Computed properties of Mg4SnGeO8 (Cm)

This crystal was built from Mg2SiO4 (Cmc21) by replacing Si by Ge, then replacing 50% of the Ge by Sn in an ordered pattern.

VASP relaxed the cell in HSE06, with PBE PAW potentials (O, Mg, Ge_d, Sn_d), a 520 eV cutoff, Gaussian smearing of 0.02 eV, 25% exact exchange screened at 0.2 1/Å, and energies, forces and stresses corrected to twice the k-points along each axis by r2SCAN's change. A copy was also relaxed with r2SCAN (VASP) and the machine-learned potential MACE-MPA-0.

Computing times, on virtual CPUs of a shared Intel Xeon server
Method | k-points | One run
HSE06 (VASP) | 5×5×2 | not given
r2SCAN (VASP) | 10×10×3 | not given
TPSS (VASP) | 10×10×3 | not given
TASK (GPAW) | 10×10×3 | 14 min on 8 CPUs
N12-SX (VASP) | 5×5×2 | not given
HSE06+BSE (VASP) | 10×10×3 | not given
MACE-MPA-0 | n/a | under 1 s on 1 CPU
One run is the wall time to compute the 14-atom cell from scratch, at fixed geometry with those k-points, plus any analysis of its bands, orbitals and charges, which differs between methods. Semilocal runs correct the energies, forces and stresses of HSE06 (VASP) for a coarse k-mesh, and a single run's time leaves them out. The time of a method with +BSE in its name includes its semilocal bands and screening, but not the run whose gap it borrows.

A machine-learned potential finds that this structure, once disturbed, distorts and gains at least 40 meV per atom. The HSE06 k-mesh is coarse, which can put its gap about 0.1 eV off.

Method | Band gap (eV) | Formation energy (eV/atom) | Volume per atom (Å³) | Harmonic-mean electron mass (m_e)
HSE06 | 4.72 | −2.309 | 10.01 | n/a
r2SCAN | 3.67 | −2.477 | 10.01 | 0.339
MACE-MPA-0 | n/a | −2.343 | 10.44 | n/a

In HSE06 the gap is indirect; the valence edge is mainly O p. Excitons were added by the Bethe-Salpeter equation (HSE06+BSE, in VASP), on PBEsol bands moved rigidly to the gap of HSE06. The equation's k-mesh and limited bands can put its refractive index 5% off, or 10% near the absorption edge. HSE06's gap is often 1 to 3 eV too narrow in a wide-gap crystal, and about 1 eV in a thin film, which puts the excitons too low by as much, and an index up to 15% too high. In HSE06+BSE, the mean refractive index at 589 nm is 1.93.

At 0 K, MACE-MPA-0 finds it unstable against strain.

Monoclinic, Cm (No. 8), with a = 9.770 Å, b = 2.930 Å, c = 9.799 Å, β = 91.4°
O 2a (0.007, 0, 0.755), 2a (0.001, 0, 0.270), 2a (0.250, 0, 0.644), 2a (0.731, 0, 0.138), 2a (0.285, 0, 0.376), 2a (0.715, 0, 0.861), 2a (0.466, 0, 0.005), 2a (0.538, 0, 0.523)
Mg 2a (0.105, 0, 0.972), 2a (0.899, 0, 0.489), 2a (0.363, 0, 0.825), 2a (0.640, 0, 0.341)
Sn 2a (0.371, 0, 0.184)
Ge 2a (0.630, 0, 0.686)